Relaxed structures: C2H5N3O3

In C2H5N3O3, every O atom was replaced by S or Se. Each began in the structure of C2H5N3O3, and the atoms and the lattice relaxed within its symmetry.

C2H5N3O3 (Cc), relaxed in HSE06+D3 (VASP):
{"group": "Cc", "cell": {"a": 9.305, "b": 3.675, "c": 12.703, "beta": 95.76}, "sites": [["C", "4a", 0.3721, 0.3329, 0.359], ["C", "4a", 0.3918, 0.153, 0.4676], ["H", "4a", 0.0764, 0.3495, 0.8328], ["H", "4a", 0.1733, 0.1071, 0.1192], ["H", "4a", 0.1858, 0.3125, 0.4867], ["H", "4a", 0.2774, 0.2116, 0.6746], ["H", "4a", 0.4132, 0.2557, 0.1604], ["N", "4a", 0.2712, 0.0144, 0.6176], ["N", "4a", 0.275, 0.1756, 0.5186], ["N", "4a", 0.4844, 0.2852, 0.3051], ["O", "4a", 0.0056, 0.4992, 0.0007], ["O", "4a", 0.2607, 0.4984, 0.3258], ["O", "4a", 0.4824, 0.4195, 0.205]]}

C2H5N3S3 (Cc), relaxed in rVV10 (our DFT code):
{"group": "Cc", "cell": {"a": 11.297, "b": 3.803, "c": 14.413, "beta": 93.29}, "sites": [["C", "4a", 0.3676, 0.3426, 0.1329], ["C", "4a", 0.3782, 0.2163, 0.0349], ["H", "4a", 0.0471, 0.0841, 0.6395], ["H", "4a", 0.1781, 0.0153, 0.8762], ["H", "4a", 0.1991, 0.1588, 0.0271], ["H", "4a", 0.3209, 0.1095, 0.8591], ["H", "4a", 0.4309, 0.3542, 0.3306], ["N", "4a", 0.2641, 0.0096, 0.403], ["N", "4a", 0.2751, 0.1403, 0.9905], ["N", "4a", 0.4717, 0.4347, 0.1763], ["S", "4a", 0.0106, 0.3288, 0.4853], ["S", "4a", 0.2378, 0.3601, 0.1839], ["S", "4a", 0.4882, 0.383, 0.7875]]}

C2H5N3S3 (Cc), relaxed in r2SCAN+D3(BJ) (our DFT code):
{"group": "Cc", "cell": {"a": 11.262, "b": 3.809, "c": 14.352, "beta": 93.36}, "sites": [["C", "4a", 0.3674, 0.3459, 0.1328], ["C", "4a", 0.378, 0.2194, 0.0349], ["H", "4a", 0.0455, 0.0831, 0.6383], ["H", "4a", 0.1793, 0.0251, 0.8771], ["H", "4a", 0.2004, 0.1588, 0.0283], ["H", "4a", 0.3224, 0.1083, 0.8616], ["H", "4a", 0.4294, 0.3588, 0.3282], ["N", "4a", 0.2642, 0.0052, 0.4043], ["N", "4a", 0.2754, 0.141, 0.9914], ["N", "4a", 0.4711, 0.4393, 0.1754], ["S", "4a", 0.0094, 0.3214, 0.4853], ["S", "4a", 0.2388, 0.3612, 0.184], ["S", "4a", 0.4882, 0.3849, 0.7854]]}
